Relaxed structures: ScInAl2As4

The amount of Hg in ScInAl2As4 was varied, by putting it in place of one Al atom (site 2 of 4) in cells of 48 and 16 atoms. In each cell the atoms and the lattice relaxed.

ScInAl2As4 (P3m1), relaxed in LDA (VASP):
{"group": "P3m1", "cell": {"a": 4.102, "c": 27.266}, "sites": [["Al", "1a", 0, 0, 0.626], ["Al", "1a", 0, 0, 0.8753], ["Al", "1c", "2/3", "1/3", 0.5082], ["Al", "1c", "2/3", "1/3", 0.9938], ["As", "1a", 0, 0, 0.2144], ["As", "1a", 0, 0, 0.4793], ["As", "1a", 0, 0, 0.7158], ["As", "1a", 0, 0, 0.9658], ["As", "1c", "2/3", "1/3", 0.0831], ["As", "1c", "2/3", "1/3", 0.3472], ["As", "1c", "2/3", "1/3", 0.5985], ["As", "1c", "2/3", "1/3", 0.8478], ["In", "1c", "2/3", "1/3", 0.2519], ["In", "1c", "2/3", "1/3", 0.7518], ["Sc", "1a", 0, 0, 0.1184], ["Sc", "1a", 0, 0, 0.3828]]}

Hg substituting for Al (site 2 of 4) in ScInAl2As4 (P3m1), 25% Hg, relaxed in LDA (VASP):
16
Lattice="4.1087 0 0 -2.0543 3.5582 0 0 0 27.724" pbc="T T T"
As 2.054 1.186 2.34
Sc 0 0 3.292
As 0 0 5.911
In 2.054 1.186 6.927
As 2.054 1.186 9.529
Sc 0 0 10.491
As 0 0 13.125
Al 2.054 1.186 13.899
As 2.054 1.186 16.357
Hg 0 0 17.431
As 0 0 19.997
In 2.054 1.186 21.024
As 2.054 1.186 23.648
Al 0 0 24.399
As 0 0 26.866
Al 2.054 1.186 27.626
